Relaxed structures from a DFT study of In on C's site in C (Fd-3m)

They can include metastable forms and reference structures, such as a clean host or a free molecule. Learned potentials proposed many of the starting structures, and made any amorphous part.

A periodic cell (C127In, charge +2, net moment 3 μB), relaxed in HSE06:
128
Lattice="7.1195 -7.1195 0 7.1195 0 7.1195 0 -7.1195 7.1195" pbc="T T T"
C 4.864 -3.974 1.338
C 3.146 -2.255 1.341
C 6.457 -5.565 1.553
C 1.562 -0.671 1.559
C 3.993 -4.891 2.226
C 2.227 -3.127 2.228
C 7.575 -8.496 2.264
C 5.742 -6.665 2.265
C 6.678 -7.562 3.13
C 4.864 -5.78 3.144
C 8.452 -5.788 3.132
C 3.115 -4.006 3.111
C 6.667 -3.974 3.143
C 1.339 -2.256 3.143
C 4.897 -2.224 3.112
C 3.145 -0.453 3.143
C 7.565 -10.235 4.003
C 5.783 -8.457 4.007
C 9.347 -8.459 4.014
C 4.003 -6.677 4.003
C 7.563 -6.675 4.015
C 2.228 -4.89 3.991
C 5.779 -4.892 4.014
C 4.004 -3.115 4.002
C 6.678 -9.344 4.894
C 4.897 -7.563 4.894
C 8.457 -7.566 4.899
C 3.145 -5.778 4.862
C 6.674 -5.783 4.899
C 10.234 -5.786 4.894
C 1.339 -3.974 4.861
C 4.897 -4.006 4.893
C 8.455 -4.007 4.894
C 6.667 -2.256 4.861
C 3.115 -2.224 4.893
C 4.864 -0.45 4.861
C 7.575 -11.973 5.741
C 2.265 -6.667 5.741
C 5.783 -10.23 5.78
C 9.347 -10.223 5.777
C 4.009 -8.456 5.78
C 7.563 -8.453 5.784
C 11.112 -8.458 5.779
C 5.786 -6.676 5.785
C 9.342 -6.674 5.784
C 4.016 -4.891 5.778
C 7.565 -4.897 5.785
C 5.78 -3.127 5.779
C 1.562 -5.559 6.446
C 6.457 -0.665 6.452
C 6.678 -11.107 6.674
C 4.897 -9.343 6.674
C 8.457 -9.338 6.671
C 3.134 -7.561 6.675
C 6.677 -7.564 6.673
C 10.229 -7.566 6.671
C 4.902 -5.783 6.671
C 8.455 -5.786 6.673
C 11.998 -5.788 6.675
C 3.146 -3.975 6.664
C 6.674 -4.012 6.671
C 10.233 -4.007 6.673
C 4.864 -2.256 6.667
C 8.452 -2.244 6.675
In 7.569 -13.794 7.562
C 5.742 -11.972 7.571
C 9.385 -11.973 7.555
C 4.003 -10.235 7.559
C 7.563 -10.222 7.562
C 11.122 -10.235 7.565
C 2.266 -8.495 7.569
C 5.786 -8.453 7.561
C 9.342 -8.453 7.563
C 12.861 -8.497 7.553
C 4.018 -6.675 7.562
C 7.564 -6.675 7.562
C 11.113 -6.675 7.562
C 5.786 -4.897 7.563
C 9.342 -4.897 7.562
C 7.563 -3.127 7.563
C 8.453 -11.105 8.45
C 3.134 -5.788 8.449
C 6.678 -2.243 8.45
C 6.674 -9.338 8.454
C 10.233 -9.343 8.451
C 4.902 -7.567 8.454
C 8.455 -7.564 8.451
C 11.997 -7.562 8.45
C 6.677 -5.786 8.451
C 10.229 -5.784 8.453
C 4.897 -4.007 8.451
C 8.457 -4.011 8.453
C 11.128 -12.013 9.344
C 5.78 -10.223 9.345
C 9.346 -10.23 9.344
C 12.902 -10.239 9.344
C 4.016 -8.459 9.346
C 7.565 -8.452 9.34
C 11.119 -8.457 9.344
C 5.786 -6.674 9.34
C 9.342 -6.675 9.34
C 7.563 -4.897 9.34
C 9.385 -13.802 9.383
C 7.557 -11.972 9.385
C 10.236 -11.125 10.232
C 8.455 -9.342 10.23
C 12.016 -9.344 10.232
C 6.674 -7.566 10.225
C 10.234 -7.564 10.23
C 4.897 -5.786 10.23
C 8.457 -5.783 10.225
C 6.677 -4.006 10.231
C 11.122 -13.792 11.122
C 9.346 -12.013 11.126
C 12.902 -12.013 11.117
C 7.57 -10.235 11.122
C 11.125 -10.234 11.122
C 5.779 -8.458 11.11
C 9.346 -8.457 11.117
C 7.563 -6.674 11.109
C 12.016 -11.125 12.012
C 10.236 -9.344 12.012
C 8.453 -7.562 11.993
C 6.678 -5.787 11.994
C 12.862 -13.804 12.859
C 11.119 -12.013 12.9
C 9.346 -10.239 12.9
C 7.557 -8.497 12.859

A periodic cell (C127In, charge +2, net moment 1 μB), relaxed in DD-RSH-CAM:
128
Lattice="7.1195 -7.1195 0 7.1195 0 7.1195 0 -7.1195 7.1195" pbc="T T T"
C 4.858 -3.971 1.336
C 3.148 -2.256 1.335
C 6.438 -5.564 1.544
C 1.537 -0.645 1.537
C 3.991 -4.892 2.226
C 2.228 -3.127 2.227
C 7.593 -8.504 2.276
C 5.745 -6.663 2.265
C 6.684 -7.566 3.128
C 4.862 -5.78 3.145
C 8.46 -5.795 3.128
C 3.112 -4.007 3.111
C 6.658 -3.98 3.139
C 1.336 -2.258 3.147
C 4.895 -2.226 3.109
C 3.149 -0.45 3.146
C 7.564 -10.235 4.001
C 5.784 -8.456 4.006
C 9.348 -8.461 4.015
C 4.005 -6.679 4.001
C 7.566 -6.676 4.014
C 2.227 -4.892 3.991
C 5.78 -4.895 4.015
C 4.005 -3.117 4.002
C 6.677 -9.344 4.894
C 4.899 -7.565 4.895
C 8.458 -7.568 4.899
C 3.149 -5.781 4.859
C 6.677 -5.786 4.899
C 10.234 -5.786 4.894
C 1.336 -3.972 4.857
C 4.894 -4.009 4.892
C 8.456 -4.007 4.895
C 6.653 -2.256 4.86
C 3.112 -2.228 4.892
C 4.856 -0.456 4.854
C 7.578 -11.968 5.737
C 2.27 -6.658 5.742
C 5.782 -10.23 5.78
C 9.345 -10.226 5.778
C 4.008 -8.455 5.782
C 7.563 -8.454 5.784
C 11.112 -8.459 5.777
C 5.787 -6.676 5.785
C 9.342 -6.675 5.784
C 4.017 -4.894 5.779
C 7.565 -4.896 5.785
C 5.78 -3.127 5.781
C 1.551 -5.56 6.44
C 6.438 -0.655 6.441
C 6.678 -11.108 6.673
C 4.898 -9.343 6.674
C 8.457 -9.34 6.671
C 3.132 -7.564 6.68
C 6.677 -7.565 6.673
C 10.228 -7.566 6.671
C 4.903 -5.785 6.673
C 8.455 -5.786 6.673
C 11.994 -5.785 6.674
C 3.144 -3.979 6.661
C 6.677 -4.01 6.673
C 10.233 -4.006 6.674
C 4.86 -2.259 6.656
C 8.458 -2.236 6.684
In 7.574 -13.788 7.558
C 5.738 -11.97 7.574
C 9.382 -11.981 7.557
C 4.003 -10.235 7.562
C 7.564 -10.225 7.562
C 11.126 -10.234 7.571
C 2.279 -8.504 7.591
C 5.786 -8.453 7.562
C 9.341 -8.454 7.562
C 12.876 -8.48 7.557
C 4.016 -6.676 7.564
C 7.564 -6.675 7.562
C 11.113 -6.674 7.561
C 5.787 -4.897 7.563
C 9.341 -4.896 7.561
C 7.565 -3.122 7.564
C 8.454 -11.111 8.447
C 11.997 -7.56 8.45
C 6.676 -9.34 8.452
C 10.233 -9.343 8.451
C 4.903 -7.566 8.454
C 8.454 -7.564 8.45
C 3.132 -5.793 8.456
C 6.677 -5.786 8.451
C 10.227 -5.784 8.452
C 4.899 -4.007 8.452
C 8.456 -4.011 8.453
C 6.686 -2.237 8.455
C 11.128 -12.014 9.343
C 5.78 -10.224 9.343
C 9.346 -10.232 9.344
C 12.903 -10.236 9.342
C 4.018 -8.459 9.347
C 7.564 -8.453 9.34
C 11.12 -8.456 9.343
C 5.786 -6.674 9.34
C 9.341 -6.676 9.339
C 7.563 -4.896 9.339
C 9.399 -13.82 9.395
C 7.566 -11.986 9.374
C 10.235 -11.125 10.231
C 8.455 -9.343 10.23
C 12.016 -9.344 10.232
C 6.676 -7.565 10.225
C 10.233 -7.564 10.229
C 4.898 -5.786 10.23
C 8.455 -5.784 10.224
C 6.677 -4.006 10.229
C 11.125 -13.791 11.123
C 9.346 -12.014 11.125
C 12.901 -12.012 11.116
C 7.575 -10.234 11.123
C 11.123 -10.233 11.122
C 5.779 -8.456 11.11
C 9.345 -8.455 11.119
C 7.563 -6.673 11.112
C 12.015 -11.124 12.011
C 10.235 -9.342 12.014
C 8.455 -7.557 11.995
C 6.677 -5.785 11.992
C 12.863 -13.801 12.862
C 11.118 -12.011 12.899
C 9.344 -10.236 12.902
C 7.565 -8.475 12.879

A periodic cell (C127In, charge +1, net moment 2 μB), relaxed in DD-RSH-CAM:
128
Lattice="7.1195 -7.1195 0 7.1195 0 7.1195 0 -7.1195 7.1195" pbc="T T T"
C 4.867 -3.975 1.335
C 3.146 -2.256 1.335
C 6.45 -5.568 1.552
C 1.521 -0.664 1.555
C 3.995 -4.893 2.225
C 2.228 -3.128 2.228
C 7.588 -8.514 2.283
C 5.746 -6.666 2.265
C 6.682 -7.569 3.13
C 4.867 -5.784 3.144
C 8.456 -5.793 3.128
C 3.116 -4.007 3.111
C 6.671 -3.976 3.142
C 4.897 -2.223 3.111
C 3.147 -0.447 3.145
C 1.334 -2.262 3.15
C 7.567 -10.235 4.003
C 5.782 -8.456 4.008
C 9.347 -8.46 4.016
C 4.006 -6.675 4.001
C 7.564 -6.677 4.014
C 2.228 -4.89 3.989
C 5.781 -4.893 4.014
C 4.006 -3.115 4.002
C 6.677 -9.344 4.894
C 4.896 -7.564 4.895
C 8.457 -7.566 4.9
C 3.147 -5.783 4.86
C 6.676 -5.786 4.899
C 10.235 -5.786 4.894
C 1.334 -3.968 4.854
C 4.897 -4.007 4.894
C 8.457 -4.007 4.895
C 6.671 -2.254 4.863
C 3.116 -2.223 4.894
C 4.867 -0.447 4.861
C 7.588 -11.956 5.722
C 2.267 -6.647 5.732
C 5.782 -10.23 5.781
C 9.347 -10.221 5.777
C 4.003 -8.453 5.784
C 7.563 -8.453 5.785
C 11.115 -8.457 5.78
C 5.784 -6.675 5.785
C 9.343 -6.674 5.785
C 4.015 -4.891 5.778
C 7.564 -4.897 5.785
C 5.782 -3.127 5.78
C 1.521 -5.566 6.449
C 6.45 -0.662 6.453
C 6.682 -11.108 6.668
C 4.896 -9.342 6.673
C 8.457 -9.338 6.671
C 3.122 -7.559 6.677
C 6.676 -7.564 6.673
C 10.231 -7.565 6.672
C 4.899 -5.785 6.672
C 8.455 -5.786 6.674
C 12.002 -5.787 6.674
C 3.146 -3.974 6.669
C 6.676 -4.011 6.673
C 10.235 -4.007 6.673
C 4.867 -2.255 6.67
C 8.456 -2.239 6.68
C 9.385 -11.967 7.535
In 7.584 -13.794 7.562
C 5.747 -11.975 7.57
C 4.006 -10.236 7.561
C 7.564 -10.225 7.56
C 11.125 -10.233 7.563
C 2.266 -8.502 7.589
C 5.784 -8.452 7.562
C 9.343 -8.453 7.563
C 12.867 -8.494 7.554
C 4.009 -6.675 7.562
C 7.564 -6.675 7.562
C 11.116 -6.675 7.562
C 5.784 -4.897 7.563
C 9.343 -4.897 7.562
C 7.564 -3.125 7.564
C 8.455 -11.111 8.444
C 3.122 -5.79 8.447
C 6.676 -9.338 8.451
C 10.235 -9.343 8.451
C 4.899 -7.565 8.452
C 8.455 -7.564 8.451
C 12.002 -7.562 8.45
C 6.676 -5.786 8.451
C 10.231 -5.785 8.452
C 4.896 -4.008 8.452
C 8.457 -4.012 8.454
C 6.682 -2.241 8.457
C 11.123 -12.016 9.341
C 5.782 -10.223 9.344
C 9.344 -10.232 9.341
C 12.902 -10.239 9.343
C 4.015 -8.458 9.346
C 7.564 -8.453 9.339
C 11.121 -8.456 9.343
C 5.784 -6.674 9.339
C 9.343 -6.675 9.339
C 7.563 -4.897 9.34
C 9.386 -13.822 9.392
C 7.557 -11.977 9.381
C 10.234 -11.126 10.231
C 8.457 -9.342 10.229
C 12.016 -9.345 10.232
C 6.676 -7.564 10.225
C 10.235 -7.564 10.23
C 4.896 -5.785 10.229
C 8.457 -5.783 10.225
C 6.677 -4.006 10.23
C 11.125 -13.794 11.123
C 9.344 -12.015 11.125
C 12.902 -12.013 11.116
C 7.57 -10.235 11.122
C 11.122 -10.235 11.122
C 5.782 -8.457 11.11
C 9.344 -8.454 11.118
C 7.564 -6.673 11.111
C 12.016 -11.124 12.011
C 10.234 -9.343 12.013
C 8.456 -7.557 11.997
C 6.682 -5.78 11.994
C 12.866 -13.803 12.859
C 11.121 -12.013 12.901
C 9.344 -10.237 12.903
C 7.557 -8.492 12.863

A periodic cell (C127In, net moment 1 μB), relaxed in DD-RSH-CAM:
128
Lattice="7.1195 -7.1195 0 7.1195 0 7.1195 0 -7.1195 7.1195" pbc="T T T"
C 4.862 -3.974 1.327
C 3.148 -2.255 1.328
C 6.442 -5.589 1.53
C 1.533 -0.648 1.539
C 3.991 -4.891 2.225
C 2.227 -3.124 2.226
C 7.595 -8.504 2.274
C 5.733 -6.657 2.266
C 6.68 -7.565 3.122
C 4.861 -5.789 3.142
C 8.456 -5.794 3.119
C 3.112 -4.005 3.11
C 6.671 -3.982 3.135
C 1.329 -2.256 3.145
C 4.897 -2.223 3.11
C 3.149 -0.44 3.144
C 7.569 -10.233 4.002
C 5.784 -8.454 4.004
C 9.347 -8.458 4.013
C 4.004 -6.672 4
C 7.563 -6.676 4.008
C 2.227 -4.889 3.991
C 5.779 -4.894 4.011
C 4.004 -3.114 4.002
C 6.676 -9.344 4.892
C 4.896 -7.564 4.892
C 8.455 -7.565 4.896
C 3.149 -5.788 4.86
C 6.675 -5.784 4.896
C 10.232 -5.784 4.891
C 1.329 -3.972 4.859
C 4.897 -4.005 4.893
C 8.454 -4.005 4.893
C 3.112 -2.222 4.894
C 6.671 -2.246 4.869
C 4.862 -0.438 4.861
C 7.595 -11.963 5.73
C 2.277 -6.639 5.731
C 5.784 -10.231 5.782
C 9.346 -10.223 5.777
C 4.006 -8.452 5.783
C 7.562 -8.453 5.783
C 11.11 -8.456 5.779
C 5.785 -6.674 5.783
C 9.339 -6.673 5.783
C 4.016 -4.89 5.777
C 7.562 -4.895 5.783
C 5.779 -3.122 5.782
C 1.533 -5.58 6.464
C 6.442 -0.639 6.473
C 6.68 -11.115 6.67
C 4.897 -9.343 6.671
C 8.455 -9.339 6.67
C 3.127 -7.56 6.675
C 6.676 -7.564 6.672
C 10.227 -7.564 6.671
C 4.901 -5.783 6.671
C 8.453 -5.784 6.672
C 11.995 -5.784 6.672
C 3.148 -3.973 6.675
C 6.675 -4.007 6.672
C 10.232 -4.003 6.672
C 4.862 -2.254 6.677
C 8.456 -2.23 6.682
C 9.396 -11.964 7.527
C 12.853 -8.495 7.545
In 7.585 -13.793 7.562
C 5.733 -11.971 7.578
C 4.004 -10.235 7.563
C 7.563 -10.228 7.559
C 11.123 -10.231 7.56
C 2.277 -8.502 7.595
C 5.785 -8.453 7.561
C 9.339 -8.453 7.562
C 4.012 -6.673 7.561
C 7.562 -6.673 7.561
C 11.111 -6.674 7.562
C 5.785 -4.895 7.562
C 9.339 -4.894 7.561
C 7.563 -3.119 7.564
C 8.456 -11.117 8.441
C 3.127 -5.787 8.448
C 6.675 -9.34 8.451
C 10.232 -9.344 8.451
C 4.901 -7.564 8.452
C 8.453 -7.563 8.451
C 11.995 -7.563 8.451
C 6.676 -5.784 8.451
C 10.227 -5.783 8.452
C 4.897 -4.004 8.452
C 8.455 -4.008 8.453
C 6.68 -2.232 8.453
C 11.126 -12.015 9.34
C 5.779 -10.225 9.341
C 9.341 -10.233 9.34
C 12.903 -10.235 9.341
C 4.016 -8.457 9.345
C 7.562 -8.452 9.34
C 11.116 -8.455 9.343
C 5.785 -6.673 9.34
C 9.339 -6.674 9.34
C 7.562 -4.894 9.34
C 9.397 -13.827 9.392
C 7.55 -11.987 9.369
C 10.233 -11.125 10.23
C 8.454 -9.342 10.23
C 12.014 -9.343 10.231
C 6.675 -7.563 10.227
C 10.232 -7.563 10.232
C 4.896 -5.783 10.231
C 8.455 -5.782 10.227
C 6.676 -4.003 10.231
C 11.123 -13.795 11.123
C 9.341 -12.015 11.122
C 12.903 -12.013 11.119
C 7.565 -10.233 11.121
C 11.121 -10.233 11.121
C 5.779 -8.453 11.112
C 9.341 -8.452 11.121
C 7.563 -6.672 11.115
C 12.014 -11.124 12.011
C 10.233 -9.341 12.013
C 8.457 -7.553 12.003
C 6.68 -5.782 12.001
C 12.853 -13.809 12.857
C 11.116 -12.012 12.9
C 9.341 -10.233 12.903
C 7.551 -8.479 12.874

A periodic cell (C127In, charge -1), relaxed in DD-RSH-CAM:
128
Lattice="7.1195 -7.1195 0 7.1195 0 7.1195 0 -7.1195 7.1195" pbc="T T T"
C 4.866 -3.975 1.324
C 3.146 -2.255 1.325
C 6.475 -5.587 1.531
C 1.536 -0.647 1.535
C 3.994 -4.892 2.226
C 2.227 -3.125 2.226
C 7.595 -8.5 2.268
C 5.738 -6.645 2.268
C 6.679 -7.562 3.12
C 4.866 -5.793 3.143
C 8.453 -5.787 3.121
C 3.113 -4.007 3.11
C 6.684 -3.975 3.143
C 1.328 -2.255 3.142
C 4.898 -2.223 3.11
C 3.146 -0.437 3.142
C 7.57 -10.235 4.003
C 5.786 -8.453 4.004
C 9.346 -8.458 4.012
C 4.004 -6.67 4.002
C 7.564 -6.675 4.008
C 2.227 -4.892 3.993
C 5.78 -4.892 4.012
C 4.003 -3.115 4.002
C 6.677 -9.344 4.893
C 4.896 -7.564 4.893
C 8.456 -7.565 4.896
C 3.146 -5.793 4.862
C 6.675 -5.785 4.896
C 10.235 -5.785 4.893
C 1.328 -3.975 4.862
C 4.898 -4.007 4.895
C 8.456 -4.005 4.893
C 6.684 -2.255 4.862
C 3.113 -2.223 4.895
C 4.866 -0.437 4.862
C 7.595 -11.969 5.737
C 2.271 -6.643 5.735
C 5.786 -10.233 5.784
C 9.346 -10.225 5.779
C 4.006 -8.453 5.784
C 7.564 -8.453 5.784
C 11.113 -8.458 5.779
C 5.785 -6.675 5.784
C 9.342 -6.675 5.784
C 4.014 -4.892 5.779
C 7.564 -4.896 5.784
C 5.78 -3.125 5.779
C 1.536 -5.583 6.47
C 6.475 -0.643 6.473
C 6.679 -11.117 6.675
C 4.897 -9.344 6.673
C 8.456 -9.341 6.672
C 3.124 -7.562 6.675
C 6.676 -7.564 6.673
C 10.231 -7.565 6.672
C 4.9 -5.785 6.672
C 8.455 -5.785 6.672
C 12.008 -5.788 6.675
C 3.146 -3.975 6.68
C 6.675 -4.009 6.672
C 10.235 -4.005 6.673
C 4.865 -2.256 6.681
C 8.453 -2.233 6.675
C 9.391 -11.967 7.529
C 12.857 -8.501 7.532
In 7.57 -13.794 7.562
C 5.737 -11.968 7.593
C 4.004 -10.235 7.567
C 7.564 -10.229 7.562
C 11.123 -10.234 7.558
C 2.271 -8.502 7.595
C 5.785 -8.453 7.562
C 9.342 -8.453 7.562
C 4.01 -6.675 7.562
C 7.564 -6.675 7.562
C 11.118 -6.675 7.562
C 5.785 -4.896 7.562
C 9.342 -4.896 7.562
C 7.564 -3.12 7.562
C 8.453 -11.117 8.45
C 12.008 -7.562 8.449
C 3.124 -5.788 8.449
C 6.678 -2.232 8.449
C 6.675 -9.341 8.452
C 10.235 -9.344 8.452
C 4.9 -7.565 8.452
C 8.455 -7.565 8.452
C 6.676 -5.785 8.452
C 10.231 -5.785 8.452
C 4.896 -4.005 8.452
C 8.456 -4.009 8.452
C 11.125 -12.016 9.34
C 5.78 -10.225 9.345
C 9.342 -10.233 9.34
C 12.906 -10.236 9.341
C 4.014 -8.458 9.345
C 7.564 -8.453 9.341
C 11.122 -8.453 9.34
C 5.785 -6.675 9.341
C 9.342 -6.675 9.341
C 7.564 -4.896 9.341
C 9.39 -13.827 9.389
C 7.532 -11.967 9.39
C 10.235 -11.126 10.231
C 8.456 -9.344 10.231
C 12.017 -9.343 10.231
C 6.675 -7.565 10.228
C 10.236 -7.564 10.232
C 4.896 -5.785 10.232
C 8.456 -5.785 10.228
C 6.677 -4.005 10.232
C 11.123 -13.799 11.123
C 9.342 -12.016 11.124
C 12.906 -12.016 11.12
C 7.561 -10.235 11.122
C 11.124 -10.234 11.122
C 5.78 -8.458 11.112
C 9.342 -8.453 11.12
C 7.564 -6.675 11.117
C 12.017 -11.126 12.013
C 10.235 -9.343 12.013
C 8.453 -7.562 12.004
C 6.679 -5.788 12.005
C 12.857 -13.824 12.856
C 11.122 -12.016 12.904
C 9.342 -10.236 12.904
C 7.532 -8.502 12.854

A periodic cell (C127In, charge +3), relaxed in DD-RSH-CAM:
128
Lattice="7.1195 -7.1195 0 7.1195 0 7.1195 0 -7.1195 7.1195" pbc="T T T"
C 4.864 -3.966 1.361
C 3.148 -2.254 1.355
C 6.439 -5.55 1.574
C 1.53 -0.674 1.579
C 3.998 -4.888 2.232
C 2.23 -3.125 2.234
C 7.587 -8.509 2.289
C 5.764 -6.668 2.261
C 6.686 -7.564 3.144
C 8.459 -5.79 3.141
C 3.116 -4 3.118
C 4.895 -2.219 3.117
C 4.864 -5.762 3.155
C 6.65 -3.968 3.153
C 1.343 -2.262 3.162
C 3.151 -0.454 3.157
C 7.564 -10.23 4.008
C 5.784 -8.453 4.015
C 9.35 -8.456 4.024
C 4.011 -6.678 4.005
C 7.568 -6.673 4.023
C 2.231 -4.885 3.992
C 5.785 -4.889 4.024
C 4.01 -3.111 4.008
C 6.68 -9.339 4.901
C 4.9 -7.56 4.902
C 8.459 -7.562 4.909
C 3.151 -5.768 4.86
C 6.679 -5.782 4.909
C 10.237 -5.782 4.903
C 1.343 -3.959 4.855
C 4.895 -4.002 4.9
C 8.46 -4.005 4.904
C 6.65 -2.254 4.864
C 3.116 -2.221 4.899
C 4.864 -0.46 4.862
C 7.587 -11.951 5.727
C 2.269 -6.649 5.739
C 5.785 -10.226 5.786
C 9.349 -10.216 5.783
C 11.117 -8.453 5.785
C 4.007 -8.45 5.789
C 7.566 -8.448 5.792
C 5.787 -6.672 5.792
C 9.346 -6.67 5.792
C 4.019 -4.888 5.784
C 7.568 -4.893 5.792
C 5.785 -3.125 5.786
C 1.53 -5.548 6.437
C 6.439 -0.671 6.442
C 6.687 -11.099 6.674
C 4.9 -9.337 6.678
C 8.459 -9.332 6.677
C 3.127 -7.554 6.683
C 6.678 -7.559 6.68
C 10.231 -7.561 6.679
C 4.902 -5.781 6.679
C 8.457 -5.783 6.681
C 12 -5.786 6.682
C 3.148 -3.968 6.662
C 6.679 -4.009 6.68
C 10.237 -4.004 6.68
C 4.865 -2.255 6.656
C 8.458 -2.239 6.687
In 7.599 -13.79 7.568
C 5.769 -11.984 7.568
C 9.385 -11.968 7.552
C 4.012 -10.234 7.559
C 7.567 -10.218 7.566
C 11.131 -10.227 7.578
C 2.265 -8.493 7.585
C 12.888 -8.476 7.568
C 5.788 -8.448 7.567
C 9.346 -8.448 7.568
C 4.013 -6.67 7.568
C 7.567 -6.671 7.568
C 11.119 -6.671 7.568
C 5.788 -4.894 7.569
C 9.346 -4.894 7.568
C 7.567 -3.123 7.57
C 8.458 -11.102 8.449
C 6.679 -9.332 8.456
C 10.237 -9.337 8.457
C 4.902 -7.56 8.457
C 8.458 -7.559 8.456
C 12 -7.555 8.454
C 3.127 -5.788 8.454
C 6.678 -5.782 8.456
C 10.231 -5.781 8.458
C 4.9 -4.004 8.458
C 8.459 -4.009 8.459
C 6.688 -2.242 8.463
C 11.126 -12.011 9.348
C 5.786 -10.216 9.35
C 9.35 -10.227 9.348
C 11.125 -8.452 9.35
C 7.568 -8.448 9.344
C 5.787 -6.67 9.344
C 9.346 -6.671 9.344
C 7.566 -4.893 9.345
C 9.388 -13.811 9.397
C 7.574 -11.986 9.375
C 12.904 -10.235 9.35
C 4.019 -8.453 9.352
C 10.237 -11.122 10.237
C 8.46 -9.336 10.233
C 12.019 -9.341 10.239
C 6.679 -7.559 10.227
C 10.237 -7.559 10.233
C 4.9 -5.781 10.234
C 8.459 -5.779 10.227
C 6.68 -4.003 10.235
C 11.131 -13.783 11.131
C 9.35 -12.01 11.132
C 12.904 -12.008 11.121
C 7.587 -10.23 11.128
C 11.126 -10.23 11.128
C 5.785 -8.452 11.113
C 9.35 -8.451 11.123
C 7.567 -6.668 11.113
C 12.019 -11.12 12.017
C 10.237 -9.339 12.019
C 8.459 -7.551 11.995
C 6.686 -5.777 11.993
C 12.884 -13.793 12.875
C 11.125 -12.008 12.906
C 9.35 -10.233 12.907
C 7.574 -8.475 12.881

A periodic cell (C127In, charge +2, net moment 3 μB), relaxed in DD-RSH-CAM:
128
Lattice="7.1195 -7.1195 0 7.1195 0 7.1195 0 -7.1195 7.1195" pbc="T T T"
C 4.863 -3.973 1.339
C 3.148 -2.257 1.342
C 6.456 -5.565 1.553
C 1.562 -0.672 1.56
C 3.992 -4.892 2.226
C 2.226 -3.127 2.227
C 7.577 -8.498 2.266
C 5.741 -6.663 2.266
C 6.679 -7.562 3.129
C 4.863 -5.78 3.145
C 8.453 -5.788 3.129
C 3.114 -4.006 3.112
C 6.666 -3.973 3.145
C 1.339 -2.258 3.145
C 4.896 -2.224 3.112
C 3.147 -0.453 3.145
C 7.563 -10.235 4.003
C 5.783 -8.456 4.006
C 9.346 -8.459 4.015
C 4.003 -6.678 4.003
C 7.564 -6.675 4.013
C 2.226 -4.891 3.99
C 5.78 -4.893 4.015
C 4.004 -3.115 4.002
C 6.677 -9.343 4.894
C 4.898 -7.564 4.894
C 8.456 -7.565 4.9
C 3.147 -5.777 4.86
C 6.675 -5.785 4.899
C 10.233 -5.786 4.894
C 1.339 -3.972 4.859
C 4.896 -4.006 4.893
C 8.456 -4.007 4.895
C 6.666 -2.257 4.86
C 3.114 -2.224 4.893
C 4.863 -0.45 4.86
C 7.577 -11.971 5.739
C 2.267 -6.665 5.74
C 5.783 -10.231 5.78
C 9.346 -10.222 5.778
C 4.008 -8.456 5.781
C 7.563 -8.453 5.784
C 11.111 -8.458 5.779
C 5.786 -6.676 5.784
C 9.342 -6.674 5.785
C 4.017 -4.892 5.779
C 7.564 -4.897 5.785
C 5.78 -3.128 5.78
C 1.562 -5.558 6.445
C 6.456 -0.665 6.452
C 6.679 -11.109 6.675
C 4.898 -9.343 6.673
C 8.456 -9.338 6.672
C 3.132 -7.562 6.675
C 6.677 -7.564 6.673
C 10.229 -7.565 6.672
C 4.903 -5.785 6.672
C 8.454 -5.786 6.673
C 11.999 -5.788 6.675
C 3.148 -3.973 6.663
C 6.675 -4.012 6.672
C 10.233 -4.007 6.673
C 4.863 -2.257 6.666
C 8.453 -2.242 6.675
In 7.569 -13.794 7.562
C 5.741 -11.971 7.573
C 9.386 -11.972 7.553
C 4.003 -10.235 7.558
C 7.564 -10.224 7.562
C 11.123 -10.235 7.566
C 2.267 -8.497 7.572
C 5.786 -8.453 7.561
C 9.342 -8.453 7.563
C 12.861 -8.498 7.552
C 4.015 -6.675 7.562
C 7.564 -6.675 7.562
C 11.114 -6.675 7.562
C 5.786 -4.897 7.563
C 9.342 -4.897 7.561
C 7.564 -3.126 7.562
C 8.453 -11.108 8.45
C 11.999 -7.562 8.449
C 3.132 -5.788 8.449
C 6.679 -2.241 8.45
C 6.675 -9.338 8.452
C 10.233 -9.342 8.452
C 4.903 -7.565 8.452
C 8.454 -7.564 8.451
C 6.676 -5.786 8.451
C 10.229 -5.785 8.452
C 4.898 -4.007 8.452
C 8.456 -4.012 8.452
C 11.128 -12.013 9.344
C 5.78 -10.222 9.345
C 9.345 -10.23 9.343
C 12.902 -10.238 9.344
C 4.017 -8.458 9.345
C 7.564 -8.453 9.34
C 11.12 -8.456 9.343
C 5.786 -6.674 9.34
C 9.342 -6.675 9.34
C 7.563 -4.897 9.34
C 9.386 -13.804 9.384
C 7.555 -11.971 9.386
C 10.235 -11.125 10.232
C 8.456 -9.342 10.23
C 12.016 -9.344 10.232
C 6.675 -7.565 10.225
C 10.233 -7.564 10.23
C 4.898 -5.786 10.23
C 8.456 -5.785 10.225
C 6.677 -4.007 10.23
C 11.123 -13.791 11.122
C 9.345 -12.013 11.126
C 12.902 -12.013 11.118
C 7.57 -10.235 11.122
C 11.123 -10.235 11.122
C 5.78 -8.457 11.109
C 9.345 -8.456 11.118
C 7.564 -6.675 11.111
C 12.016 -11.125 12.012
C 10.235 -9.344 12.012
C 8.453 -7.562 11.995
C 6.679 -5.788 11.996
C 12.861 -13.806 12.858
C 11.12 -12.013 12.9
C 9.345 -10.239 12.901
C 7.555 -8.498 12.858
